Relaxed structures: CaZrO3

Biaxial strain was applied to CaZrO3 in the (010) plane. Positive strain is tensile. The atoms and the rest of the lattice relaxed, so that the only stress is the imposed one.

CaZrO3 (Pnma), relaxed in HSE06 (VASP):
{"group": "Pnma", "cell": {"a": 5.763, "b": 8.013, "c": 5.582}, "sites": [["Ca", "4c", 0.0497, 0.25, 0.4868], ["O", "4c", 0.0401, 0.75, 0.105], ["O", "8d", 0.2015, 0.5558, 0.6991], ["Zr", "4a", 0, 0, 0]]}

CaZrO3 (Pnma), +0.8% biaxial strain in the (010) plane, relaxed in HSE06 (VASP):
{"group": "Pnma", "cell": {"a": 5.809, "b": 7.976, "c": 5.626}, "sites": [["Ca", "4c", 0.0491, 0.25, 0.487], ["O", "4c", 0.0401, 0.75, 0.1057], ["O", "8d", 0.2031, 0.5555, 0.7011], ["Zr", "4a", 0, 0, 0]]}

CaZrO3 (Pnma), +0.8% biaxial strain in the (010) plane, relaxed in PBEsol (Quantum ESPRESSO):
{"group": "Pnma", "cell": {"a": 5.792, "b": 7.936, "c": 5.596}, "sites": [["Ca", "4c", 0.0514, 0.25, 0.4862], ["O", "4c", 0.0425, 0.75, 0.11], ["O", "8d", 0.2016, 0.5578, 0.6995], ["Zr", "4a", 0, 0, 0]]}

CaZrO3 (Pnma), +0.8% biaxial strain in the (010) plane, relaxed in r2SCAN (VASP):
{"group": "Pnma", "cell": {"a": 5.826, "b": 7.984, "c": 5.634}, "sites": [["Ca", "4c", 0.0512, 0.25, 0.4866], ["O", "4c", 0.0411, 0.75, 0.1074], ["O", "8d", 0.2023, 0.5563, 0.7001], ["Zr", "4a", 0, 0, 0]]}

CaZrO3 (Pnma), +1.6% biaxial strain in the (010) plane, relaxed in HSE06 (VASP):
{"group": "Pnma", "cell": {"a": 5.855, "b": 7.941, "c": 5.671}, "sites": [["Ca", "4c", 0.0486, 0.25, 0.4875], ["O", "4c", 0.04, 0.75, 0.1061], ["O", "8d", 0.2044, 0.5549, 0.7028], ["Zr", "4a", 0, 0, 0]]}

CaZrO3 (Pnma), +1.6% biaxial strain in the (010) plane, relaxed in PBEsol (Quantum ESPRESSO):
{"group": "Pnma", "cell": {"a": 5.838, "b": 7.9, "c": 5.641}, "sites": [["Ca", "4c", 0.0508, 0.25, 0.4866], ["O", "4c", 0.0425, 0.75, 0.1107], ["O", "8d", 0.203, 0.5573, 0.7013], ["Zr", "4a", 0, 0, 0]]}

CaZrO3 (Pnma), +1.6% biaxial strain in the (010) plane, relaxed in r2SCAN (VASP):
{"group": "Pnma", "cell": {"a": 5.872, "b": 7.948, "c": 5.679}, "sites": [["Ca", "4c", 0.0507, 0.25, 0.4871], ["O", "4c", 0.0411, 0.75, 0.1079], ["O", "8d", 0.2036, 0.5558, 0.7018], ["Zr", "4a", 0, 0, 0]]}

CaZrO3 (Pnma), +2.4% biaxial strain in the (010) plane, relaxed in HSE06 (VASP):
{"group": "Pnma", "cell": {"a": 5.901, "b": 7.908, "c": 5.716}, "sites": [["Ca", "4c", 0.0481, 0.25, 0.488], ["O", "4c", 0.0398, 0.75, 0.1063], ["O", "8d", 0.2056, 0.5544, 0.7044], ["Zr", "4a", 0, 0, 0]]}

CaZrO3 (Pnma), +2.4% biaxial strain in the (010) plane, relaxed in PBEsol (Quantum ESPRESSO):
{"group": "Pnma", "cell": {"a": 5.884, "b": 7.867, "c": 5.685}, "sites": [["Ca", "4c", 0.0502, 0.25, 0.4869], ["O", "4c", 0.0424, 0.75, 0.1111], ["O", "8d", 0.2042, 0.5568, 0.703], ["Zr", "4a", 0, 0, 0]]}

CaZrO3 (Pnma), +2.4% biaxial strain in the (010) plane, relaxed in r2SCAN (VASP):
{"group": "Pnma", "cell": {"a": 5.918, "b": 7.915, "c": 5.724}, "sites": [["Ca", "4c", 0.0502, 0.25, 0.4875], ["O", "4c", 0.041, 0.75, 0.1083], ["O", "8d", 0.2047, 0.5553, 0.7034], ["Zr", "4a", 0, 0, 0]]}

CaZrO3 (Pnma), +2.4% biaxial strain in the (010) plane, other dimensions held, relaxed in HSE06 (VASP):
{"group": "Pnma", "cell": {"a": 5.901, "b": 8.013, "c": 5.716}, "sites": [["Ca", "4c", 0.0474, 0.25, 0.4876], ["O", "4c", 0.0384, 0.75, 0.1031], ["O", "8d", 0.2057, 0.5537, 0.7045], ["Zr", "4a", 0, 0, 0]]}

CaZrO3 (Pnma), +2.4% biaxial strain in the (010) plane, other dimensions held, relaxed in PBEsol (Quantum ESPRESSO):
{"group": "Pnma", "cell": {"a": 5.884, "b": 7.974, "c": 5.685}, "sites": [["Ca", "4c", 0.0494, 0.25, 0.4866], ["O", "4c", 0.0408, 0.75, 0.1077], ["O", "8d", 0.2044, 0.5562, 0.703], ["Zr", "4a", 0, 0, 0]]}

CaZrO3 (Pnma), +2.4% biaxial strain in the (010) plane, other dimensions held, relaxed in r2SCAN (VASP):
{"group": "Pnma", "cell": {"a": 5.918, "b": 8.022, "c": 5.724}, "sites": [["Ca", "4c", 0.0494, 0.25, 0.4873], ["O", "4c", 0.0393, 0.75, 0.1047], ["O", "8d", 0.2049, 0.5545, 0.7034], ["Zr", "4a", 0, 0, 0]]}
